Relaxed structures: Hf2SnSiO8

Biaxial strain was applied to Hf2SnSiO8 in the (110) plane. Positive strain is tensile. The atoms and the rest of the lattice relaxed, so that the only stress is the imposed one.

Hf2SnSiO8 (I-4m2), -1.5% biaxial strain in the (110) plane, relaxed in r2SCAN (VASP):
{"group": "F222", "cell": {"a": 6.281, "b": 9.303, "c": 9.619}, "sites": [["Hf", "4a", 0, 0, 0], ["Hf", "4d", 0.25, 0.25, 0.75], ["O", "16k", 0.0303, 0.1529, 0.1513], ["O", "16k", 0.1738, 0.0902, 0.5919], ["Si", "4b", 0, 0, 0.5], ["Sn", "4c", 0.25, 0.25, 0.25]]}

Hf2SnSiO8 (I-4m2), -1.5% biaxial strain in the (110) plane, relaxed in PBEsol (VASP):
{"group": "F222", "cell": {"a": 6.266, "b": 9.307, "c": 9.625}, "sites": [["Hf", "4a", 0, 0, 0], ["Hf", "4d", 0.25, 0.25, 0.75], ["O", "16k", 0.0287, 0.1533, 0.1514], ["O", "16k", 0.1764, 0.0899, 0.592], ["Si", "4b", 0, 0, 0.5], ["Sn", "4c", 0.25, 0.25, 0.25]]}

Hf2SnSiO8 (I-4m2), -3% biaxial strain in the (110) plane, relaxed in r2SCAN (VASP):
{"group": "F222", "cell": {"a": 6.185, "b": 9.161, "c": 9.79}, "sites": [["Hf", "4a", 0, 0, 0], ["Hf", "4d", 0.25, 0.25, 0.75], ["O", "16k", 0.0301, 0.1532, 0.1506], ["O", "16k", 0.1744, 0.0895, 0.5923], ["Si", "4b", 0, 0, 0.5], ["Sn", "4c", 0.25, 0.25, 0.25]]}

Hf2SnSiO8 (I-4m2), -3% biaxial strain in the (110) plane, relaxed in PBEsol (VASP):
{"group": "F222", "cell": {"a": 6.171, "b": 9.165, "c": 9.8}, "sites": [["Hf", "4a", 0, 0, 0], ["Hf", "4d", 0.25, 0.25, 0.75], ["O", "16k", 0.0286, 0.1537, 0.1505], ["O", "16k", 0.1769, 0.0892, 0.5926], ["Si", "4b", 0, 0, 0.5], ["Sn", "4c", 0.25, 0.25, 0.25]]}

Hf2SnSiO8 (I-4m2), -4.5% biaxial strain in the (110) plane, relaxed in r2SCAN (VASP):
{"group": "F222", "cell": {"a": 6.089, "b": 9.02, "c": 9.963}, "sites": [["Hf", "4a", 0, 0, 0], ["Hf", "4d", 0.25, 0.25, 0.75], ["O", "16k", 0.0301, 0.1531, 0.1501], ["O", "16k", 0.1748, 0.0892, 0.5924], ["Si", "4b", 0, 0, 0.5], ["Sn", "4c", 0.25, 0.25, 0.25]]}

Hf2SnSiO8 (I-4m2), -4.5% biaxial strain in the (110) plane, relaxed in PBEsol (VASP):
{"group": "F222", "cell": {"a": 6.075, "b": 9.023, "c": 9.975}, "sites": [["Hf", "4a", 0, 0, 0], ["Hf", "4d", 0.25, 0.25, 0.75], ["O", "16k", 0.0287, 0.1537, 0.1499], ["O", "16k", 0.1771, 0.0888, 0.5927], ["Si", "4b", 0, 0, 0.5], ["Sn", "4c", 0.25, 0.25, 0.25]]}

Hf2SnSiO8 (I-4m2), -4.5% biaxial strain in the (110) plane, other dimensions held, relaxed in r2SCAN (VASP):
{"group": "F222", "cell": {"a": 6.089, "b": 9.02, "c": 9.445}, "sites": [["Hf", "4a", 0, 0, 0], ["Hf", "4d", 0.25, 0.25, 0.75], ["O", "16k", 0.0301, 0.1538, 0.1493], ["O", "16k", 0.1743, 0.0899, 0.5941], ["Si", "4b", 0, 0, 0.5], ["Sn", "4c", 0.25, 0.25, 0.25]]}

Hf2SnSiO8 (I-4m2), -4.5% biaxial strain in the (110) plane, other dimensions held, relaxed in PBEsol (VASP):
{"group": "F222", "cell": {"a": 6.075, "b": 9.023, "c": 9.448}, "sites": [["Hf", "4a", 0, 0, 0], ["Hf", "4d", 0.25, 0.25, 0.75], ["O", "16k", 0.0288, 0.1546, 0.1489], ["O", "16k", 0.1767, 0.0894, 0.5946], ["Si", "4b", 0, 0, 0.5], ["Sn", "4c", 0.25, 0.25, 0.25]]}
